Relaxed structures: GeSi3C3Sn

In GeSi3C3Sn, a fraction x of the Si atoms was replaced by Pb. Every composition used one cell of 8 atoms with 3 of these sites, and the atoms and the lattice relaxed.

GeSi3C3Sn (Pmm2), relaxed in r2SCAN (VASP):
{"group": "Pmm2", "cell": {"a": 3.332, "b": 6.803, "c": 4.912}, "sites": [["C", "1d", 0.5, 0.5, 0.5611], ["C", "2g", 0, 0.2478, 0.9801], ["Ge", "1c", 0.5, 0, 0.4877], ["Si", "1a", 0, 0, 0.1663], ["Si", "2h", 0.5, 0.2729, 0.7742], ["Sn", "1b", 0, 0.5, 0.2763]]}

GeSi3C3Sn (Pmm2), relaxed in PBEsol (VASP):
{"group": "Pmm2", "cell": {"a": 3.306, "b": 6.803, "c": 4.92}, "sites": [["C", "1d", 0.5, 0.5, 0.5602], ["C", "2g", 0, 0.2491, 0.9806], ["Ge", "1c", 0.5, 0, 0.4902], ["Si", "1a", 0, 0, 0.1616], ["Si", "2h", 0.5, 0.274, 0.7756], ["Sn", "1b", 0, 0.5, 0.2757]]}

GeSi3C3Sn (Pmm2), relaxed in LDA (CP2K):
{"group": "Pmm2", "cell": {"a": 3.278, "b": 6.732, "c": 4.864}, "sites": [["C", "1d", 0.5, 0.5, 0.5575], ["C", "2g", 0, 0.2498, 0.9815], ["Ge", "1c", 0.5, 0, 0.4903], ["Si", "1a", 0, 0, 0.1631], ["Si", "2h", 0.5, 0.2741, 0.775], ["Sn", "1b", 0, 0.5, 0.2762]]}

GePbSi2C3Sn (Pm), relaxed in PBEsol (VASP):
{"group": "Pm", "cell": {"a": 5.098, "b": 3.525, "c": 7.054, "beta": 91.37}, "sites": [["C", "1a", 0.0468, 0, 0.2437], ["C", "1a", 0.9672, 0, 0.7548], ["C", "1b", 0.5308, 0.5, 0.5296], ["Ge", "1b", 0.4638, 0.5, 0.9696], ["Pb", "1b", 0.7691, 0.5, 0.2632], ["Si", "1a", 0.1759, 0, 0.9922], ["Si", "1b", 0.7707, 0.5, 0.7318], ["Sn", "1a", 0.2756, 0, 0.5152]]}

GePbSi2C3Sn (Pm), relaxed in LDA (CP2K):
{"group": "Pm", "cell": {"a": 5.014, "b": 3.483, "c": 6.962, "beta": 91.28}, "sites": [["C", "1a", 0.0407, 0, 0.2443], ["C", "1a", 0.9696, 0, 0.7537], ["C", "1b", 0.5305, 0.5, 0.5269], ["Ge", "1b", 0.467, 0.5, 0.9739], ["Pb", "1b", 0.7694, 0.5, 0.2638], ["Si", "1a", 0.1778, 0, 0.9928], ["Si", "1b", 0.7695, 0.5, 0.7313], ["Sn", "1a", 0.2755, 0, 0.5132]]}

GePb2SiC3Sn (Pmm2), relaxed in PBEsol (VASP):
{"group": "Pmm2", "cell": {"a": 3.741, "b": 7.234, "c": 5.343}, "sites": [["C", "1d", 0.5, 0.5, 0.5], ["C", "2g", 0, 0.2417, 0.0285], ["Ge", "1c", 0.5, 0, 0.4388], ["Pb", "2h", 0.5, 0.2596, 0.7727], ["Si", "1a", 0, 0, 0.183], ["Sn", "1b", 0, 0.5, 0.2758]]}

GePb2SiC3Sn (Pmm2), relaxed in LDA (CP2K):
{"group": "Pmm2", "cell": {"a": 3.67, "b": 7.145, "c": 5.219}, "sites": [["C", "1d", 0.5, 0.5, 0.5031], ["C", "2g", 0, 0.2423, 0.025], ["Ge", "1c", 0.5, 0, 0.4461], ["Pb", "2h", 0.5, 0.2605, 0.7705], ["Si", "1a", 0, 0, 0.1854], ["Sn", "1b", 0, 0.5, 0.2744]]}

GePb3C3Sn (Pmm2), relaxed in PBEsol (VASP):
{"group": "Pmm2", "cell": {"a": 3.677, "b": 8.051, "c": 5.505}, "sites": [["C", "1d", 0.5, 0.5, 0.487], ["C", "2g", 0, 0.2856, 0.0149], ["Ge", "1c", 0.5, 0, 0.5265], ["Pb", "1a", 0, 0, 0.1574], ["Pb", "2h", 0.5, 0.288, 0.7668], ["Sn", "1b", 0, 0.5, 0.2657]]}

GePb3C3Sn (Pmm2), relaxed in LDA (CP2K):
{"group": "Pmm2", "cell": {"a": 3.696, "b": 7.707, "c": 5.356}, "sites": [["C", "1d", 0.5, 0.5, 0.4884], ["C", "2g", 0, 0.2786, 0.0092], ["Ge", "1c", 0.5, 0, 0.5132], ["Pb", "1a", 0, 0, 0.1804], ["Pb", "2h", 0.5, 0.2824, 0.7666], ["Sn", "1b", 0, 0.5, 0.2665]]}
